Relaxed structures: HfZrSe4

One point defect at a time was put into HfZrSe4: Se vacancy (next to 3 Hf); Zr vacancy; Hf vacancy. The perfect cell has 24 atoms. Its lattice was held, and the atoms relaxed.

A neutral Hf vacancy in HfZrSe4 (P-3m1), 24-atom cell, spin-polarized, relaxed in PBE+D3(BJ) (GPAW):
{"group": "P-3m1", "cell": {"a": 7.454, "c": 12.101}, "sites": [["Hf", "3f", 0, 0.5, 0.5], ["Se", "2d", "1/3", "2/3", 0.1341], ["Se", "2d", "1/3", "2/3", 0.6327], ["Se", "6i", 0.1663, 0.3325, 0.3744], ["Se", "6i", 0.1667, 0.3335, 0.8677], ["Zr", "1a", 0, 0, 0], ["Zr", "3e", 0, 0.5, 0]]}
